Relaxed structures: ZnS

A uniaxial stress strained ZnS along [0001]. Positive strain is tensile. The atoms and the rest of the lattice relaxed, so that the only stress is the imposed one.

ZnS (P3m1), relaxed in PBEsol (VASP):
{"group": "P3m1", "cell": {"a": 3.787, "c": 30.945}, "sites": [["S", "1a", 0, 0, 0.0752], ["S", "1a", 0, 0, 0.375], ["S", "1a", 0, 0, 0.6749], ["S", "1b", "1/3", "2/3", 0.1751], ["S", "1b", "1/3", "2/3", 0.4749], ["S", "1b", "1/3", "2/3", 0.7748], ["S", "1b", "1/3", "2/3", 0.975], ["S", "1c", "2/3", "1/3", 0.2751], ["S", "1c", "2/3", "1/3", 0.5749], ["S", "1c", "2/3", "1/3", 0.875], ["Zn", "1a", 0, 0, 0.0001], ["Zn", "1a", 0, 0, 0.3], ["Zn", "1a", 0, 0, 0.5999], ["Zn", "1b", "1/3", "2/3", 0.1002], ["Zn", "1b", "1/3", "2/3", 0.4], ["Zn", "1b", "1/3", "2/3", 0.6998], ["Zn", "1b", "1/3", "2/3", 0.9], ["Zn", "1c", "2/3", "1/3", 0.2001], ["Zn", "1c", "2/3", "1/3", 0.4999], ["Zn", "1c", "2/3", "1/3", 0.8]]}

ZnS (P3m1), -1.2% uniaxial strain along [0001], relaxed in PBEsol (VASP):
{"group": "P3m1", "cell": {"a": 3.8, "c": 30.576}, "sites": [["S", "1a", 0, 0, 0.0755], ["S", "1a", 0, 0, 0.3753], ["S", "1a", 0, 0, 0.6751], ["S", "1b", "1/3", "2/3", 0.1755], ["S", "1b", "1/3", "2/3", 0.4753], ["S", "1b", "1/3", "2/3", 0.775], ["S", "1b", "1/3", "2/3", 0.9752], ["S", "1c", "2/3", "1/3", 0.2754], ["S", "1c", "2/3", "1/3", 0.5752], ["S", "1c", "2/3", "1/3", 0.8753], ["Zn", "1a", 0, 0, 0.2998], ["Zn", "1a", 0, 0, 0.5996], ["Zn", "1a", 0, 0, 0.9998], ["Zn", "1b", "1/3", "2/3", 0.1], ["Zn", "1b", "1/3", "2/3", 0.3997], ["Zn", "1b", "1/3", "2/3", 0.6995], ["Zn", "1b", "1/3", "2/3", 0.8997], ["Zn", "1c", "2/3", "1/3", 0.1999], ["Zn", "1c", "2/3", "1/3", 0.4996], ["Zn", "1c", "2/3", "1/3", 0.7996]]}

ZnS (P3m1), -2.4% uniaxial strain along [0001], relaxed in PBEsol (VASP):
{"group": "P3m1", "cell": {"a": 3.813, "c": 30.204}, "sites": [["S", "1a", 0, 0, 0.0759], ["S", "1a", 0, 0, 0.3757], ["S", "1a", 0, 0, 0.6754], ["S", "1b", "1/3", "2/3", 0.1758], ["S", "1b", "1/3", "2/3", 0.4756], ["S", "1b", "1/3", "2/3", 0.7753], ["S", "1b", "1/3", "2/3", 0.9755], ["S", "1c", "2/3", "1/3", 0.2757], ["S", "1c", "2/3", "1/3", 0.5755], ["S", "1c", "2/3", "1/3", 0.8756], ["Zn", "1a", 0, 0, 0.2995], ["Zn", "1a", 0, 0, 0.5993], ["Zn", "1a", 0, 0, 0.9996], ["Zn", "1b", "1/3", "2/3", 0.0997], ["Zn", "1b", "1/3", "2/3", 0.3994], ["Zn", "1b", "1/3", "2/3", 0.6991], ["Zn", "1b", "1/3", "2/3", 0.8994], ["Zn", "1c", "2/3", "1/3", 0.1996], ["Zn", "1c", "2/3", "1/3", 0.4993], ["Zn", "1c", "2/3", "1/3", 0.7993]]}

ZnS (P3m1), -3.6% uniaxial strain along [0001], relaxed in PBEsol (VASP):
{"group": "P3m1", "cell": {"a": 3.823, "c": 29.833}, "sites": [["S", "1a", 0, 0, 0.0762], ["S", "1a", 0, 0, 0.376], ["S", "1a", 0, 0, 0.6757], ["S", "1b", "1/3", "2/3", 0.1762], ["S", "1b", "1/3", "2/3", 0.4759], ["S", "1b", "1/3", "2/3", 0.7756], ["S", "1b", "1/3", "2/3", 0.9759], ["S", "1c", "2/3", "1/3", 0.2761], ["S", "1c", "2/3", "1/3", 0.5758], ["S", "1c", "2/3", "1/3", 0.8759], ["Zn", "1a", 0, 0, 0.2992], ["Zn", "1a", 0, 0, 0.5989], ["Zn", "1a", 0, 0, 0.9993], ["Zn", "1b", "1/3", "2/3", 0.0994], ["Zn", "1b", "1/3", "2/3", 0.3991], ["Zn", "1b", "1/3", "2/3", 0.6988], ["Zn", "1b", "1/3", "2/3", 0.8991], ["Zn", "1c", "2/3", "1/3", 0.1992], ["Zn", "1c", "2/3", "1/3", 0.499], ["Zn", "1c", "2/3", "1/3", 0.7989]]}

ZnS (P3m1), -3.6% uniaxial strain along [0001], other dimensions held, relaxed in PBEsol (VASP):
{"group": "P3m1", "cell": {"a": 3.788, "c": 29.833}, "sites": [["S", "1a", 0, 0, 0.076], ["S", "1a", 0, 0, 0.3758], ["S", "1a", 0, 0, 0.6755], ["S", "1b", "1/3", "2/3", 0.176], ["S", "1b", "1/3", "2/3", 0.4757], ["S", "1b", "1/3", "2/3", 0.7754], ["S", "1b", "1/3", "2/3", 0.9757], ["S", "1c", "2/3", "1/3", 0.2759], ["S", "1c", "2/3", "1/3", 0.5756], ["S", "1c", "2/3", "1/3", 0.8758], ["Zn", "1a", 0, 0, 0.2993], ["Zn", "1a", 0, 0, 0.5991], ["Zn", "1a", 0, 0, 0.9994], ["Zn", "1b", "1/3", "2/3", 0.0995], ["Zn", "1b", "1/3", "2/3", 0.3992], ["Zn", "1b", "1/3", "2/3", 0.6989], ["Zn", "1b", "1/3", "2/3", 0.8993], ["Zn", "1c", "2/3", "1/3", 0.1994], ["Zn", "1c", "2/3", "1/3", 0.4991], ["Zn", "1c", "2/3", "1/3", 0.7991]]}
